Computed properties of Ti2Ru4Ni2B (I4/mmm)

Ti2Ru4Ni2B was built from Ti2Rh4Ni2B (I4/mmm) by replacing Rh by Ru.

How was it computed?
We optimised the atoms and lattice with plane-wave PBEsol in our DFT code, keeping the symmetry. For comparison we relaxed it with the hybrid HSE06 (our DFT code), the machine-learned potential MACE-MPA-0 and BEEF-vdW (VASP).

Computing times, on virtual CPUs of a shared AMD EPYC server
Method | k-points | One run
PBEsol (our DFT code) | 8×8×8 | 40 s on 1 CPU
BEEF-vdW (VASP) | 8×8×8 | not given
r2SCAN (our DFT code) | 8×8×8 | 33 s on 1 CPU
HSE06 (our DFT code) | 8×8×8 | 82 s on 8 CPUs
RPA@r2SCAN (VASP) | n/a | not given
MACE-MPA-0 | n/a | under 1 s on 1 CPU
One run is the wall time to compute the 9-atom cell from scratch, at fixed geometry with those k-points, plus any analysis of its bands, orbitals and charges, which differs between methods. The RPA's time for a cell covers about twenty starts of its program, on the primitive cell and several k-meshes, which count as one run.

The properties listed below are for a state with no moment on Ni. HSE06 tends to make a metal's bands too wide and its moments too large, so a GGA is often nearer to measurement. BEEF-vdW is a GGA with nonlocal correlation for dispersion forces, fitted with surface chemistry in mind. The density of states is a broadened average over interpolated bands, and can be 20% or more from the value at the Fermi level itself.

What does the calculation predict?
Property | Method and value
Formation energy (eV/atom) | PBEsol gives −0.414, HSE06 gives −0.483, MACE-MPA-0 gives −0.368, BEEF-vdW gives −0.396
Volume per atom (Å³) | PBEsol gives 12.38, HSE06 gives 12.38, MACE-MPA-0 gives 12.90, BEEF-vdW gives 12.93
Bulk modulus (GPa) | PBEsol gives 256, MACE-MPA-0 gives 220
Density of states at E_F (states/eV per atom) | PBEsol gives 0.55, HSE06 gives 0.33, BEEF-vdW gives 0.61
Shear modulus (GPa) | PBEsol gives 117, MACE-MPA-0 gives 77
Debye temperature from elasticity (K) | PBEsol gives 509, MACE-MPA-0 gives 417

It has no band gap in PBEsol, and the states at the Fermi level are mainly Ru d. It has none in HSE06 either.

What is known of its stability?
At 0 K, PBEsol finds no imaginary vibration at the zone centre. The RPA's numerical error is about 5 meV per atom in a crystal with a clear gap and 15 in one without, or at times three times that, so it doesn't resolve smaller differences. Its formation energies count from magnetic elements whose own energies can be 0.1 to 0.2 eV per atom off. In RPA@r2SCAN (VASP), at the PBEsol geometry and so with some strain energy, this crystal's formation energy from the elements is −0.378 eV/atom.

Where are the atoms?
data_Ti2Ru4Ni2B
_symmetry_space_group_name_H-M 'I4/mmm'
_symmetry_Int_Tables_number 139
_cell_length_a 5.534
_cell_length_b 5.534
_cell_length_c 7.28
_cell_angle_alpha 90
_cell_angle_beta 90
_cell_angle_gamma 90
loop_
_atom_site_label
_atom_site_fract_x
_atom_site_fract_y
_atom_site_fract_z
B1 0 0 0
Ti1 0 0.5 0.25
Ni1 0 0 0.2628
Ru1 0.2592 0.2592 0